Relaxed structures: Hf2Sn3S10

One point defect at a time was put into Hf2Sn3S10: S vacancy (site 4 of 5); S vacancy (site 5 of 5); Hf vacancy. The perfect cell has 45 atoms. Its lattice was held, and the atoms relaxed.

Hf2Sn3S10 (P-3m1), relaxed in rVV10:
{"group": "P-3m1", "cell": {"a": 3.709, "c": 29.305}, "sites": [["Hf", "2c", 0, 0, 0.1998], ["S", "2d", "1/3", "2/3", 0.1508], ["S", "2d", "1/3", "2/3", 0.3486], ["S", "2d", "1/3", "2/3", 0.5491], ["S", "2d", "1/3", "2/3", 0.7511], ["S", "2d", "1/3", "2/3", 0.9488], ["Sn", "1a", 0, 0, 0], ["Sn", "2c", 0, 0, 0.3997]]}

Hf2Sn3S10 (P-3m1), relaxed in r2SCAN+D3(BJ)-ATM:
{"group": "P-3m1", "cell": {"a": 3.652, "c": 29.841}, "sites": [["Hf", "2c", 0, 0, 0.1998], ["S", "2d", "1/3", "2/3", 0.1519], ["S", "2d", "1/3", "2/3", 0.3503], ["S", "2d", "1/3", "2/3", 0.5515], ["S", "2d", "1/3", "2/3", 0.7524], ["S", "2d", "1/3", "2/3", 0.9509], ["Sn", "1a", 0, 0, 0], ["Sn", "2c", 0, 0, 0.3994]]}

A neutral S vacancy (site 4 of 5) in Hf2Sn3S10 (P-3m1), 45-atom cell, relaxed in r2SCAN+D3(BJ):
44
Lattice="5.47 3.1581 0 -5.47 3.1581 0 0 0 29.62" pbc="T T T"
Sn -1.881 3.122 0
Sn 1.765 3.122 0
Sn -0.058 6.28 0
S -0.061 2.067 1.467
S -1.884 5.226 1.467
S 1.762 5.226 1.467
S -3.814 4.112 4.492
S -0.175 4.105 4.493
S 3.47 4.109 4.493
Hf -1.998 3.054 5.924
Hf 1.648 3.055 5.924
Hf -0.175 6.213 5.911
S -0.172 1.994 7.344
S 1.643 5.166 7.344
S -1.996 5.162 7.364
S -2.141 1.273 10.317
S 0.034 3.822 10.317
Sn -5.291 3.259 11.221
Sn -1.598 3.037 12.049
Sn 1.834 3.41 12.049
S -1.631 5.372 12.962
S 0.204 2.077 13.38
S -3.567 2.292 13.38
S -1.681 1.127 16.32
S -3.498 4.294 16.325
S 0.138 4.293 16.32
Sn -5.332 3.235 17.786
Sn -1.682 3.237 17.788
Sn 1.965 3.237 17.788
S -3.51 2.182 19.253
S 0.137 2.182 19.253
S -1.686 5.34 19.258
S -1.784 1.073 22.277
S -3.607 4.231 22.277
S 0.039 4.231 22.277
Hf -5.431 3.178 23.705
Hf -1.785 3.178 23.705
Hf 1.862 3.178 23.705
S -3.609 2.125 25.135
S 0.038 2.125 25.135
S -1.786 5.283 25.135
S -3.701 4.177 28.155
S -0.055 4.176 28.155
S 3.592 4.177 28.155

A neutral S vacancy (site 4 of 5) in Hf2Sn3S10 (P-3m1), 45-atom cell, relaxed in rVV10:
44
Lattice="5.5634 3.2121 0 -5.5634 3.2121 0 0 0 29.3046" pbc="T T T"
S -0.063 2.102 1.496
S -1.917 5.315 1.496
S 1.792 5.315 1.496
S -3.873 4.185 4.417
S -0.174 4.177 4.419
S 3.533 4.181 4.419
Hf -0.174 6.321 5.843
Hf -2.028 3.109 5.857
Hf 1.681 3.109 5.857
S -0.17 2.029 7.283
S -2.025 5.253 7.308
S 1.674 5.258 7.283
S -2.202 1.299 10.177
S 0.026 3.864 10.177
Sn -5.401 3.303 11.067
Sn -1.632 3.094 11.956
Sn 1.865 3.46 11.956
S -1.653 5.467 12.896
S 0.2 2.09 13.293
S -3.651 2.336 13.293
S -1.704 1.147 16.09
S -3.55 4.372 16.096
S 0.144 4.371 16.09
Sn -5.421 3.292 17.59
Sn -1.707 3.295 17.593
Sn 2.002 3.294 17.593
S -3.567 2.221 19.09
S 0.142 2.22 19.09
S -1.713 5.433 19.098
S -1.814 1.091 22.015
S -3.669 4.303 22.014
S 0.04 4.303 22.015
Hf -5.524 3.232 23.449
Hf -1.815 3.232 23.449
Hf 1.894 3.232 23.449
S -3.671 2.161 24.887
S 0.038 2.161 24.887
S -1.817 5.373 24.887
S -3.761 4.25 27.803
S -0.053 4.25 27.803
S 3.656 4.25 27.803
Sn -1.912 3.176 29.3
Sn 1.797 3.176 29.3
Sn -0.057 6.388 29.3

A neutral S vacancy (site 4 of 5) in Hf2Sn3S10 (P-3m1), 45-atom cell, relaxed in r2SCAN+D3(BJ)-ATM:
44
Lattice="5.478 3.1627 0 -5.478 3.1627 0 0 0 29.8407" pbc="T T T"
Sn -1.884 3.127 0
Sn 1.768 3.127 0
Sn -0.058 6.289 0
S -0.061 2.07 1.466
S -1.887 5.233 1.466
S 1.765 5.233 1.466
S -3.82 4.117 4.537
S -0.175 4.111 4.538
S 3.475 4.114 4.538
Hf -2.001 3.059 5.968
Hf 1.65 3.059 5.968
Hf -0.175 6.222 5.956
S -0.173 1.998 7.387
S -1.999 5.169 7.405
S 1.646 5.173 7.387
S -2.145 1.279 10.404
S 0.037 3.825 10.404
Sn -5.302 3.262 11.314
Sn -1.597 3.04 12.136
Sn 1.836 3.418 12.136
S -1.637 5.378 13.046
S 0.206 2.084 13.47
S -3.568 2.295 13.47
S -1.683 1.129 16.454
S -3.504 4.3 16.458
S 0.139 4.299 16.454
Sn -5.34 3.24 17.919
Sn -1.685 3.242 17.921
Sn 1.968 3.242 17.921
S -3.514 2.186 19.385
S 0.138 2.185 19.385
S -1.688 5.348 19.39
S -1.787 1.074 22.456
S -3.613 4.237 22.456
S 0.039 4.237 22.456
Hf -5.44 3.182 23.882
Hf -1.788 3.182 23.882
Hf 1.864 3.182 23.882
S -3.615 2.128 25.311
S 0.037 2.127 25.311
S -1.789 5.29 25.311
S -3.707 4.183 28.376
S -0.055 4.182 28.376
S 3.597 4.183 28.376

A neutral S vacancy (site 5 of 5) in Hf2Sn3S10 (P-3m1), 45-atom cell, relaxed in r2SCAN+D3(BJ):
44
Lattice="5.47 3.1581 0 -5.47 3.1581 0 0 0 29.62" pbc="T T T"
S -3.653 2.154 1.459
S -0.006 2.154 1.459
S 3.641 2.154 1.459
S -1.831 1.22 4.48
S 1.817 1.222 4.479
S -0.005 4.378 4.48
Hf -0.007 0.169 5.907
Hf -1.829 3.328 5.907
Hf 1.817 3.326 5.914
S -3.653 2.28 7.335
S -0.005 2.273 7.339
S 3.64 2.273 7.339
S -1.953 1.251 10.284
S 0.117 4.409 10.284
S 1.817 1.311 10.699
Sn -0.221 0.17 11.613
Sn -1.615 3.328 11.613
Sn 1.817 3.398 12.447
S -0.357 1.973 13.346
S -1.479 5.131 13.346
S -3.653 3.986 16.296
S 0.012 3.98 16.314
S 3.622 3.98 16.314
Sn -1.833 2.931 17.768
Sn 1.817 2.934 17.794
Sn -0.003 6.089 17.768
S -0.011 1.876 19.239
S -1.824 5.035 19.239
S 1.817 5.054 19.248
S -3.653 4.127 22.267
S -0.006 4.127 22.266
S 3.64 4.127 22.266
Hf -1.83 3.076 23.696
Hf 1.817 3.075 23.697
Hf -0.006 6.234 23.696
S -0.006 2.024 25.124
S -1.829 5.182 25.124
S 1.817 5.182 25.124
S -1.83 1.093 28.147
S 1.817 1.094 28.147
S -0.006 4.252 28.147
Sn -0.006 0.045 29.614
Sn -1.83 3.203 29.614
Sn 1.817 3.203 29.614

A neutral S vacancy (site 5 of 5) in Hf2Sn3S10 (P-3m1), 45-atom cell, relaxed in rVV10:
44
Lattice="5.5634 3.2121 0 -5.5634 3.2121 0 0 0 29.3046" pbc="T T T"
S -3.715 2.194 1.495
S -0.006 2.193 1.495
S 3.703 2.193 1.495
S -1.862 1.239 4.42
S 1.848 1.242 4.419
S -0.005 4.451 4.42
Hf -0.007 0.171 5.854
Hf -1.86 3.383 5.854
Hf 1.848 3.381 5.863
S -3.715 2.318 7.289
S -0.005 2.311 7.295
S 3.701 2.311 7.295
S -2.003 1.26 10.15
S 0.136 4.472 10.15
S 1.848 1.348 10.54
Sn -0.216 0.174 11.48
Sn -1.652 3.386 11.48
Sn 1.848 3.441 12.391
S -0.372 1.991 13.262
S -1.495 5.203 13.262
S 0.025 4.045 16.078
S 3.671 4.045 16.078
S -3.715 4.053 16.051
Sn -1.867 2.981 17.559
Sn 1.848 2.986 17.602
Sn 0 6.193 17.559
S -0.016 1.907 19.066
S -1.851 5.119 19.066
S 1.848 5.15 19.082
S -3.715 4.204 22
S -0.006 4.203 21.999
S 3.702 4.203 21.999
Hf -1.861 3.134 23.436
Hf 1.848 3.134 23.438
Hf -0.006 6.346 23.436
S -0.007 2.064 24.872
S -1.86 5.276 24.872
S 1.848 5.277 24.872
S -1.861 1.112 27.801
S 1.848 1.112 27.801
S -0.006 4.324 27.801
Sn -0.006 0.047 29.301
Sn -1.861 3.259 29.301
Sn 1.848 3.259 29.301

A neutral S vacancy (site 5 of 5) in Hf2Sn3S10 (P-3m1), 45-atom cell, relaxed in r2SCAN+D3(BJ)-ATM:
44
Lattice="5.478 3.1627 0 -5.478 3.1627 0 0 0 29.8407" pbc="T T T"
S -3.658 2.156 1.458
S -0.006 2.156 1.458
S 3.646 2.156 1.458
S -1.833 1.223 4.524
S 1.82 1.224 4.523
S -0.005 4.386 4.524
Hf -0.007 0.17 5.95
Hf -1.831 3.333 5.95
Hf 1.82 3.332 5.956
S -3.658 2.283 7.376
S -0.005 2.277 7.38
S 3.645 2.277 7.38
S -1.953 1.257 10.366
S 0.115 4.419 10.366
S 1.82 1.309 10.787
Sn -0.224 0.172 11.698
Sn -1.614 3.335 11.698
Sn 1.82 3.399 12.527
S -0.361 1.978 13.432
S -1.477 5.141 13.432
S -3.658 3.991 16.433
S 0.01 3.986 16.45
S 3.629 3.986 16.45
Sn -1.835 2.935 17.905
Sn 1.82 2.938 17.927
Sn -0.003 6.097 17.905
S -0.011 1.879 19.374
S -1.828 5.042 19.374
S 1.82 5.059 19.382
S -3.658 4.133 22.445
S -0.006 4.132 22.445
S 3.646 4.132 22.445
Hf -1.832 3.079 23.873
Hf 1.82 3.079 23.874
Hf -0.006 6.242 23.873
S -0.006 2.026 25.3
S -1.832 5.189 25.3
S 1.82 5.189 25.3
S -1.832 1.095 28.368
S 1.82 1.095 28.368
S -0.006 4.258 28.368
Sn -0.006 0.044 29.834
Sn -1.832 3.207 29.834
Sn 1.82 3.207 29.834

A neutral Hf vacancy in Hf2Sn3S10 (P-3m1), 45-atom cell, relaxed in r2SCAN+D3(BJ):
44
Lattice="5.47 3.1581 0 -5.47 3.1581 0 0 0 29.62" pbc="T T T"
S 3.332 1.974 1.436
S -0.31 1.974 1.454
S 1.511 5.125 1.453
S 1.715 0.995 4.475
S -0.109 4.153 4.476
S 3.538 4.153 4.476
Hf -1.93 3.101 5.904
Hf 1.717 3.101 5.904
Hf 5.363 3.101 5.904
S -0.104 2.05 7.333
S 3.542 2.05 7.333
S 1.719 5.208 7.333
S -1.72 1.101 10.367
S -3.543 4.259 10.366
S 0.103 4.259 10.367
Sn -5.359 3.21 11.833
Sn -1.713 3.21 11.832
Sn 1.934 3.21 11.832
S -3.528 2.162 13.298
S 0.119 2.161 13.299
S -1.705 5.319 13.299
S -1.511 1.194 16.334
S 0.313 4.346 16.333
S -3.331 4.347 16.351
Sn -5.152 3.297 17.801
Sn -1.497 3.296 17.811
Sn 2.143 3.305 17.805
S -3.322 2.233 19.277
S 0.317 2.256 19.275
S -1.477 5.42 19.268
S -3.109 4.404 21.985
S -1.4 1.194 22.683
S 0.28 4.766 22.946
Hf 1.865 2.945 23.619
Hf -1.889 3.42 23.787
S -0.305 1.599 24.459
S 1.375 5.171 24.722
S 3.084 1.961 25.421
S 1.479 0.9 28.14
S -0.318 4.065 28.131
S 3.323 4.09 28.131
Sn -2.142 3.016 29.604
Sn 1.499 3.025 29.594
Sn 5.153 3.023 29.606

A neutral Hf vacancy in Hf2Sn3S10 (P-3m1), 45-atom cell, relaxed in rVV10:
44
Lattice="5.5634 3.2121 0 -5.5634 3.2121 0 0 0 29.3046" pbc="T T T"
S 3.387 2.009 1.436
S -0.314 2.011 1.462
S 1.539 5.212 1.461
S 1.744 1.012 4.4
S -0.111 4.225 4.401
S 3.599 4.224 4.401
Hf -1.962 3.155 5.837
Hf 1.747 3.155 5.837
Hf 5.455 3.155 5.838
S -0.105 2.086 7.274
S 3.603 2.086 7.274
S 1.749 5.298 7.274
S -1.749 1.118 10.227
S -3.604 4.33 10.226
S 0.105 4.33 10.227
Sn -5.447 3.265 11.727
Sn -1.739 3.265 11.727
Sn 1.971 3.264 11.727
S -3.581 2.2 13.228
S 0.128 2.199 13.228
S -1.728 5.411 13.228
S -1.545 1.214 16.124
S -3.393 4.419 16.149
S 0.311 4.417 16.122
Sn -5.244 3.353 17.624
Sn -1.523 3.35 17.64
Sn 2.176 3.364 17.632
S -3.378 2.264 19.14
S 0.318 2.299 19.137
S -1.492 5.519 19.131
S -3.169 4.476 21.72
S -1.432 1.219 22.411
S 0.291 4.841 22.672
Hf 1.887 2.989 23.368
Hf -1.908 3.484 23.523
S -0.312 1.632 24.219
S 1.41 5.255 24.48
S 3.147 1.997 25.172
S 1.49 0.909 27.759
S -0.324 4.13 27.751
S 3.375 4.167 27.752
Sn 1.519 3.078 29.248
Sn -2.18 3.065 29.26
Sn 5.24 3.075 29.265

A neutral Hf vacancy in Hf2Sn3S10 (P-3m1), 45-atom cell, relaxed in r2SCAN+D3(BJ)-ATM:
44
Lattice="5.478 3.1627 0 -5.478 3.1627 0 0 0 29.8407" pbc="T T T"
S 3.336 1.976 1.443
S -0.312 1.977 1.459
S 1.513 5.132 1.458
S 1.717 0.996 4.522
S -0.109 4.159 4.523
S 3.543 4.159 4.523
Hf -1.933 3.106 5.95
Hf 1.719 3.106 5.949
Hf 5.371 3.106 5.95
S -0.105 2.053 7.376
S 3.547 2.053 7.377
S 1.721 5.215 7.376
S -1.722 1.103 10.453
S -3.548 4.266 10.452
S 0.104 4.266 10.453
Sn -5.367 3.215 11.918
Sn -1.715 3.215 11.918
Sn 1.937 3.215 11.917
S -3.534 2.165 13.383
S 0.118 2.164 13.383
S -1.708 5.327 13.383
S -1.512 1.196 16.462
S -3.335 4.353 16.478
S 0.315 4.352 16.462
Sn -5.158 3.302 17.929
Sn -1.499 3.301 17.938
Sn 2.147 3.309 17.932
S -3.326 2.237 19.403
S 0.319 2.258 19.401
S -1.481 5.426 19.394
S -3.108 4.418 22.158
S -1.403 1.196 22.862
S 0.282 4.77 23.123
Hf 1.868 2.948 23.799
Hf -1.892 3.426 23.961
S -0.307 1.604 24.636
S 1.378 5.178 24.897
S 3.083 1.956 25.602
S 1.483 0.903 28.368
S -0.319 4.072 28.36
S 3.328 4.094 28.359
Sn -2.145 3.021 29.831
Sn 1.501 3.029 29.823
Sn 5.16 3.027 29.833
